Relaxed structures: Al4Sb3As

In Al4Sb3As, one Al atom in 16 was replaced by Si or Zn. All runs used one cell of 32 atoms, in which the atoms and the lattice relaxed.

Al4Sb3As (P-43m), relaxed in revPBE+D3(BJ) (CP2K):
{"group": "P-43m", "cell": {"a": 5.982}, "sites": [["Al", "4e", 0.2597, 0.2597, 0.7403], ["As", "1b", 0.5, 0.5, 0.5], ["Sb", "3d", 0, 0, 0.5]]}

Si substituting for Al in Al4Sb3As (P-43m), 1 in 16, relaxed in PBEsol (VASP):
{"group": "R3m", "cell": {"a": 17.061, "c": 10.522}, "sites": [["Al", "9b", 0.0862, 0.1724, 0.6624], ["Al", "9b", 0.1602, 0.0801, 0.33], ["Al", "9b", 0.1667, 0.3334, 0.3438], ["Al", "18c", 0.0883, 0.4133, 0.665], ["As", "3a", 0, 0, 0.2463], ["As", "9b", 0.0007, 0.5003, 0.2497], ["Sb", "9b", 0.0823, 0.1647, 0.9161], ["Sb", "9b", 0.1668, 0.0834, 0.5826], ["Sb", "18c", 0.083, 0.4155, 0.917], ["Si", "3a", 0, 0, 0.0082]]}

Si substituting for Al in Al4Sb3As (P-43m), 1 in 16, relaxed in revPBE+D3(BJ) (CP2K):
{"group": "R3m", "cell": {"a": 16.875, "c": 10.412}, "sites": [["Al", "9b", 0.0802, 0.1605, 0.6693], ["Al", "9b", 0.1667, 0.3334, 0.3232], ["Al", "9b", 0.1724, 0.0862, 0.3377], ["Al", "18c", 0.0079, 0.2531, 0.0019], ["As", "3a", 0, 0, 0.751], ["As", "9b", 0.1669, 0.3338, 0.0839], ["Sb", "9b", 0.0834, 0.1669, 0.4171], ["Sb", "9b", 0.1651, 0.0826, 0.0846], ["Sb", "18c", 0.0008, 0.251, 0.7499], ["Si", "3a", 0, 0, 0.9909]]}

Zn substituting for Al in Al4Sb3As (P-43m), 1 in 16, relaxed in PBEsol (VASP):
{"group": "R3m", "cell": {"a": 17.064, "c": 10.473}, "sites": [["Al", "9b", 0, 0.5, 0.0102], ["Al", "9b", 0.087, 0.1741, 0.6654], ["Al", "9b", 0.1582, 0.0791, 0.3306], ["Al", "18c", 0.0872, 0.4149, 0.6619], ["As", "3a", 0, 0, 0.2491], ["As", "9b", 0.1669, 0.3338, 0.5831], ["Sb", "9b", 0.0815, 0.1629, 0.9171], ["Sb", "9b", 0.1666, 0.0833, 0.584], ["Sb", "18c", 0.0839, 0.4171, 0.9158], ["Zn", "3a", 0, 0, 0.0135]]}

Zn substituting for Al in Al4Sb3As (P-43m), 1 in 16, relaxed in revPBE+D3(BJ) (CP2K):
{"group": "R3m", "cell": {"a": 16.89, "c": 10.37}, "sites": [["Al", "9b", 0.0794, 0.1587, 0.6689], ["Al", "9b", 0.1667, 0.3334, 0.3233], ["Al", "9b", 0.1741, 0.087, 0.3352], ["Al", "18c", 0.0056, 0.252, 0.0046], ["As", "3a", 0, 0, 0.7488], ["As", "9b", 0.0006, 0.5003, 0.7504], ["Sb", "9b", 0.0833, 0.1667, 0.4158], ["Sb", "9b", 0.1644, 0.0822, 0.0838], ["Sb", "18c", 0.0001, 0.2495, 0.7509], ["Zn", "3a", 0, 0, 0.9865]]}
